Relaxed structures: RuO2

Superlattices of RuO2 and IrO2 were built with (001) interfaces. Each has n planes of Ru and then n of Ir, and n was varied. Each stands free: its atoms and lattice relaxed, so the two kinds of layer share one in-plane lattice. The two pure crystals are given unstrained, in the same structure.

RuO2 (P42/mnm), relaxed in r2SCAN+D3(BJ) (our DFT code):
{"group": "P4_2/mnm", "cell": {"a": 4.469, "c": 3.104}, "sites": [["O", "4f", 0.1946, 0.8054, 0.5], ["Ru", "2a", 0, 0, 0]]}

IrRuO4 (Cmmm), 1 + 1 superlattice, relaxed in r2SCAN (our DFT code):
{"group": "Cmmm", "cell": {"a": 6.336, "b": 6.34, "c": 3.137}, "sites": [["Ir", "2a", 0, 0, 0], ["O", "4h", 0.1934, 0, 0.5], ["O", "4i", 0, 0.308, 0], ["Ru", "2c", 0, 0.5, 0.5]]}

IrRuO4 (Cmmm), 1 + 1 superlattice, relaxed in PBEsol (our DFT code):
{"group": "Cmmm", "cell": {"a": 6.314, "b": 6.317, "c": 3.127}, "sites": [["Ir", "2a", 0, 0, 0], ["O", "4g", 0.1914, 0.5, 0], ["O", "4j", 0, 0.1931, 0.5], ["Ru", "2c", 0, 0.5, 0.5]]}

IrRuO4 (Cmmm), 1 + 1 superlattice, relaxed in r2SCAN+D3(BJ) (our DFT code):
{"group": "Cmmm", "cell": {"a": 6.321, "b": 6.325, "c": 3.133}, "sites": [["Ir", "2a", 0, 0, 0], ["O", "4h", 0.1934, 0, 0.5], ["O", "4i", 0, 0.308, 0], ["Ru", "2c", 0, 0.5, 0.5]]}

IrRuO4 (Cmmm), 1 + 1 superlattice, relaxed in SCAN+rVV10 (VASP):
{"group": "Cmmm", "cell": {"a": 6.31, "b": 6.319, "c": 3.142}, "sites": [["Ir", "2a", 0, 0, 0], ["O", "4h", 0.1932, 0, 0.5], ["O", "4i", 0, 0.3083, 0], ["Ru", "2c", 0, 0.5, 0.5]]}

IrRuO4 (Cmmm), 1 + 1 superlattice, relaxed in LDA (SIESTA):
{"group": "Cmmm", "cell": {"a": 6.264, "b": 6.267, "c": 3.117}, "sites": [["Ir", "2a", 0, 0, 0], ["O", "4g", 0.1913, 0.5, 0], ["O", "4j", 0, 0.1925, 0.5], ["Ru", "2c", 0, 0.5, 0.5]]}

IrRuO4 (P-421m), 2 + 2 superlattice, relaxed in r2SCAN (our DFT code):
{"group": "P-42_1m", "cell": {"a": 4.481, "c": 6.273}, "sites": [["Ir", "2c", 0, 0.5, 0.1255], ["O", "4e", 0.192, 0.692, 0.874], ["O", "4e", 0.1935, 0.6935, 0.3758], ["Ru", "2c", 0, 0.5, 0.6244]]}

IrRuO4 (P-421m), 2 + 2 superlattice, relaxed in PBEsol (our DFT code):
{"group": "P-42_1m", "cell": {"a": 4.465, "c": 6.254}, "sites": [["Ir", "2c", 0, 0.5, 0.1256], ["O", "4e", 0.1916, 0.6916, 0.8737], ["O", "4e", 0.1931, 0.6931, 0.3761], ["Ru", "2c", 0, 0.5, 0.6243]]}

IrRuO4 (P-421m), 2 + 2 superlattice, relaxed in LDA (SIESTA):
{"group": "P-42_1m", "cell": {"a": 4.429, "c": 6.236}, "sites": [["Ir", "2c", 0, 0.5, 0.1256], ["O", "4e", 0.1913, 0.6913, 0.8739], ["O", "4e", 0.1925, 0.6925, 0.376], ["Ru", "2c", 0, 0.5, 0.6243]]}

IrO2 (P42/mnm), relaxed in SCAN+rVV10 (VASP):
{"group": "P4_2/mnm", "cell": {"a": 4.472, "c": 3.166}, "sites": [["Ir", "2a", 0, 0, 0], ["O", "4f", 0.1911, 0.8089, 0.5]]}
